Relaxed structures: Cr3Pt7

In Cr3Pt7, every Pt atom was replaced by Ru or Rh. Each began in the structure of Cr3Pt7, and the atoms and the lattice relaxed within its symmetry.

Cr3Ru7 (C2/m), relaxed in PBEsol:
{"group": "C2/m", "cell": {"a": 13.44, "b": 3.722, "c": 5.251, "beta": 101.79}, "sites": [["Cr", "2a", 0, 0, 0], ["Cr", "4i", 0.1966, 0, 0.6037], ["Ru", "2c", 0, 0, 0.5], ["Ru", "4i", 0.1004, 0.5, 0.8044], ["Ru", "4i", 0.1031, 0.5, 0.3054], ["Ru", "4i", 0.2023, 0, 0.1099]]}

Cr3Rh7 (C2/m), held on the lattice of Cr3Pt7, spin-polarized, relaxed in r2SCAN (doubtful):
{"group": "C2/m", "cell": {"a": 14.092, "b": 3.917, "c": 5.479, "beta": 101.95}, "sites": [["Cr", "2a", 0, 0, 0], ["Cr", "4i", 0.193, 0, 0.6108], ["Rh", "2c", 0, 0, 0.5], ["Rh", "4i", 0.1009, 0.5, 0.8051], ["Rh", "4i", 0.1024, 0.5, 0.3065], ["Rh", "4i", 0.2018, 0, 0.1084]]}

Cr3Rh7 (C2/m), held on the lattice of Cr3Pt7, spin-polarized, relaxed in PBEsol:
{"group": "C2/m", "cell": {"a": 13.906, "b": 3.869, "c": 5.429, "beta": 101.87}, "sites": [["Cr", "2a", 0, 0, 0], ["Cr", "4i", 0.1946, 0, 0.612], ["Rh", "2c", 0, 0, 0.5], ["Rh", "4i", 0.0999, 0.5, 0.8032], ["Rh", "4i", 0.1047, 0.5, 0.3113], ["Rh", "4i", 0.2029, 0, 0.112]]}
